Relaxed structures: Cu2CdSiS2Te2

In Cu2CdSiS2Te2, every S atom was replaced by O or Se. Each began in the structure of Cu2CdSiS2Te2, and the atoms and the lattice relaxed within its symmetry.

Cu2CdSiS2Te2 (C2), relaxed in r2SCAN (VASP):
{"group": "C2", "cell": {"a": 12.28, "b": 5.809, "c": 5.794, "beta": 115.9}, "sites": [["Cd", "2a", 0, 0.4787, 0], ["Cu", "4c", 0.2499, 0.9975, 0.3007], ["S", "4c", 0.126, 0.2344, 0.4037], ["Si", "2b", 0, 0.0418, 0.5], ["Te", "4c", 0.1388, 0.7862, 0.8624]]}

Cu2CdSiS2Te2 (C2), relaxed in PBEsol (GPAW):
{"group": "C2", "cell": {"a": 12.205, "b": 5.744, "c": 5.741, "beta": 115.9}, "sites": [["Cd", "2a", 0, 0.4804, 0], ["Cu", "4c", 0.2496, 0.9961, 0.3011], ["S", "4c", 0.1272, 0.2371, 0.4003], ["Si", "2b", 0, 0.042, 0.5], ["Te", "4c", 0.1404, 0.784, 0.8649]]}

Cu2CdSiS2Te2 (C2), relaxed in WC (Quantum ESPRESSO):
{"group": "C2", "cell": {"a": 12.201, "b": 5.754, "c": 5.763, "beta": 115.91}, "sites": [["Cd", "2a", 0, 0.4809, 0], ["Cu", "4c", 0.2497, 0.9948, 0.3063], ["S", "4c", 0.1275, 0.2367, 0.4005], ["Si", "2b", 0, 0.0431, 0.5], ["Te", "4c", 0.1414, 0.7849, 0.8648]]}

Cu2CdSiS2Te2 (C2), relaxed in MS-PBEl (VASP):
{"group": "C2", "cell": {"a": 12.32, "b": 5.817, "c": 5.799, "beta": 115.99}, "sites": [["Cd", "2a", 0, 0.4877, 0], ["Cu", "4c", 0.2481, 0.9944, 0.2964], ["S", "4c", 0.1252, 0.2344, 0.4018], ["Si", "2b", 0, 0.0417, 0.5], ["Te", "4c", 0.1409, 0.785, 0.8618]]}

Cu2CdSiO2Te2 (C2), relaxed in PBEsol (GPAW):
{"group": "C2", "cell": {"a": 12.394, "b": 5.836, "c": 4.438, "beta": 110.05}, "sites": [["Cd", "2a", 0, 0.5541, 0], ["Cu", "4c", 0.2464, 0.3148, 0.5565], ["O", "4c", 0.0781, 0.2793, 0.3437], ["Si", "2b", 0, 0.1291, 0.5], ["Te", "4c", 0.1509, 0.8428, 0.8428]]}

Cu2CdSiSe2Te2 (C2), relaxed in r2SCAN (VASP):
{"group": "C2", "cell": {"a": 12.723, "b": 5.954, "c": 5.932, "beta": 116.53}, "sites": [["Cd", "2a", 0, 0.4911, 0], ["Cu", "4c", 0.25, 0.0005, 0.275], ["Se", "4c", 0.1293, 0.235, 0.4027], ["Si", "2b", 0, 0.0292, 0.5], ["Te", "4c", 0.1367, 0.7827, 0.8616]]}

Cu2CdSiSe2Te2 (C2), relaxed in WC (Quantum ESPRESSO):
{"group": "C2", "cell": {"a": 12.644, "b": 5.909, "c": 5.896, "beta": 116.51}, "sites": [["Cd", "2a", 0, 0.4937, 0], ["Cu", "4c", 0.25, 0.9978, 0.2794], ["Se", "4c", 0.1308, 0.2371, 0.3997], ["Si", "2b", 0, 0.0308, 0.5], ["Te", "4c", 0.1388, 0.7813, 0.8634]]}

Cu2CdSiSe2Te2 (C2), relaxed in MS-PBEl (VASP):
{"group": "C2", "cell": {"a": 12.753, "b": 5.957, "c": 5.938, "beta": 116.61}, "sites": [["Cd", "2a", 0, 0.4964, 0], ["Cu", "4c", 0.2496, 0.9995, 0.2742], ["Se", "4c", 0.1294, 0.2348, 0.4018], ["Si", "2b", 0, 0.0283, 0.5], ["Te", "4c", 0.1385, 0.7818, 0.8625]]}

Cu2CdSiSe2Te2 (C2), held on the lattice of Cu2CdSiS2Te2, relaxed in r2SCAN (VASP):
{"group": "C2", "cell": {"a": 12.282, "b": 5.809, "c": 5.794, "beta": 115.89}, "sites": [["Cd", "2a", 0, 0.488, 0], ["Cu", "4c", 0.2498, 0.9977, 0.2755], ["Se", "4c", 0.1309, 0.2383, 0.402], ["Si", "2b", 0, 0.0292, 0.5], ["Te", "4c", 0.1373, 0.7838, 0.8625]]}

Cu2CdSiSe2Te2 (C2), held on the lattice of Cu2CdSiS2Te2, relaxed in PBEsol (GPAW):
{"group": "C2", "cell": {"a": 12.205, "b": 5.744, "c": 5.741, "beta": 115.9}, "sites": [["Cd", "2a", 0, 0.498, 0], ["Cu", "4c", 0.2498, 0.9909, 0.2767], ["Se", "4c", 0.1307, 0.2401, 0.3934], ["Si", "2b", 0, 0.0326, 0.5], ["Te", "4c", 0.1396, 0.7821, 0.861]]}
